Relaxed structures: Ru5NiAl6

In Ru5NiAl6, every Ru atom was replaced by Co, Cu or Pt. Each began in the structure of Ru5NiAl6, and the atoms and the lattice relaxed within its symmetry.

Cu5NiAl6 (Cmmm), relaxed in PBEsol (VASP):
{"group": "Cmmm", "cell": {"a": 4.119, "b": 12.353, "c": 5.973}, "sites": [["Al", "4l", 0, 0.5, 0.2548], ["Al", "8n", 0, 0.1642, 0.2539], ["Cu", "2a", 0, 0, 0], ["Cu", "4i", 0, 0.3311, 0], ["Cu", "4j", 0, 0.3331, 0.5], ["Ni", "2d", 0, 0, 0.5]]}

Pt5NiAl6 (Cmmm), relaxed in r2SCAN (VASP):
{"group": "Cmmm", "cell": {"a": 4.29, "b": 12.884, "c": 6.077}, "sites": [["Al", "4l", 0, 0.5, 0.2556], ["Al", "8n", 0, 0.162, 0.2557], ["Ni", "2d", 0, 0, 0.5], ["Pt", "2a", 0, 0, 0], ["Pt", "4i", 0, 0.3277, 0], ["Pt", "4j", 0, 0.3365, 0.5]]}

Pt5NiAl6 (Cmmm), relaxed in PBEsol (VASP):
{"group": "Cmmm", "cell": {"a": 4.283, "b": 12.858, "c": 6.071}, "sites": [["Al", "4l", 0, 0.5, 0.256], ["Al", "8n", 0, 0.1619, 0.2555], ["Ni", "2d", 0, 0, 0.5], ["Pt", "2a", 0, 0, 0], ["Pt", "4i", 0, 0.3279, 0], ["Pt", "4j", 0, 0.3357, 0.5]]}

Co5NiAl6 (Cmmm), held on the lattice of Ru5NiAl6, spin-polarized, relaxed in r2SCAN (VASP):
{"group": "Cmmm", "cell": {"a": 4.18, "b": 12.536, "c": 5.97}, "sites": [["Al", "4l", 0, 0.5, 0.2447], ["Al", "8n", 0, 0.1688, 0.2469], ["Co", "2a", 0, 0, 0], ["Co", "4i", 0, 0.3343, 0], ["Co", "4j", 0, 0.3352, 0.5], ["Ni", "2d", 0, 0, 0.5]]}

Co5NiAl6 (Cmmm), held on the lattice of Ru5NiAl6, spin-polarized, relaxed in PBEsol (VASP):
{"group": "Cmmm", "cell": {"a": 4.174, "b": 12.517, "c": 5.953}, "sites": [["Al", "4l", 0, 0.5, 0.2468], ["Al", "8n", 0, 0.1682, 0.2485], ["Co", "2a", 0, 0, 0], ["Co", "4i", 0, 0.3346, 0], ["Co", "4j", 0, 0.3344, 0.5], ["Ni", "2d", 0, 0, 0.5]]}
